Crystal record: LiSrCuCl3F3 (P1)

LiSrCuCl3F3 was built from LiSrCuF6 (P312) by replacing 50% of the F by Cl in an ordered pattern.

We optimised the atoms and lattice with plane-wave r2SCAN in our DFT code. For comparison we relaxed it with the hybrid HISS (our DFT code).

Computing times, on virtual CPUs of a shared AMD EPYC server
Method | k-points | One run
r2SCAN (our DFT code) | 8×8×7 | 3 min on 4 CPUs
TM (VASP) | 8×8×7 | not given
r2SCAN+D4 (our DFT code) | 8×8×7 | 2.4 min on 4 CPUs
HISS (our DFT code) | 3×3×3 | 3.3 min on 1 CPU
PBEsol+DMFT (w2dynamics) | 8×8×6 | not given
One run is the wall time to compute the 9-atom cell from scratch, at fixed geometry with those k-points, plus any analysis of its bands, orbitals and charges, which differs between methods. Semilocal runs correct the energies, forces and stresses of HISS (our DFT code) for a coarse k-mesh, and a single run's time leaves them out. DMFT's k-points and times are for primitive cells, which can have fewer atoms, and one run covers its bands and all the iterations of its loop.

An atom moved by 0.9 Å as the cell relaxed, so its bonds may not be those that it was built with. HISS is a doubly range-separated hybrid on PBE, with exact exchange only at middle range. Bulk LiSrCuCl3F3 was computed with parallel spins. At its relaxed geometry under PBEsol, the lower of two antiparallel starts ends about 35 meV per magnetic atom lower, so the moment, gap and stability given are not the ground state's. That test may not hold for r2SCAN, which finds much larger moments. A review of the runs doubts the volume per atom and band gap from HISS (our DFT code), as this method may have relaxed the cell to another structure than the given one.

The crystal is triclinic (P1). Its primitive cell in JSON:
{"lattice_angstrom": [[4.9418, -0.055, -2.8842], [-4.8406, -0.0392, -2.7062], [-0.0123, 5.722, 0.0921]], "species": ["Li", "Cl", "Cl", "Cl", "F", "F", "F", "Cu", "Sr"], "fractional": [[0.9755, 0.0151, 0.039], [0.3176, 0.0357, 0.7307], [0.9512, 0.3093, 0.7595], [0.9563, 0.6542, 0.2782], [0.6749, 0.6441, 0.8493], [0.6596, 0.0368, 0.1752], [0.3443, 0.3031, 0.1871], [0.6426, 0.3266, 0.0041], [0.4779, 0.675, 0.4768]]}

Method | Band gap (eV) | Formation energy (eV/atom) | Spin moment per atom (μB) | Volume per atom (Å³)
r2SCAN | 0.58 | −2.236 | 0.22 | 17.37
HISS | 1.94 | n/a | 0.22 | 18.24

In r2SCAN the valence edge is mainly Cl p; the conduction edge is mainly Cu d and Cl p. Local-orbital PBEsol in the program SIESTA disagrees on the band gap, giving 0.00 eV. LDA in the program GPAW disagrees on the band gap, giving 0.00 eV. The hybrid HSE06 in our DFT code has no result, as it relaxes the crystal to another structure. Dynamical mean-field theory (PBEsol+DMFT in w2dynamics; U = 9.4 eV and J = 0.98 eV on Cu d; a static U of 4 eV on Cl p and 12 eV on F p) describes the paramagnet at 600 K. Such results depend on U and J, and some true Mott insulators stay metals. The paramagnet is a bad metal, in which d electrons of Cu scatter too strongly to form quasiparticles, so it has no mass enhancement. It has unscreened d moments of up to 0.9 μB.

At 0 K, r2SCAN finds no imaginary vibration at the zone centre.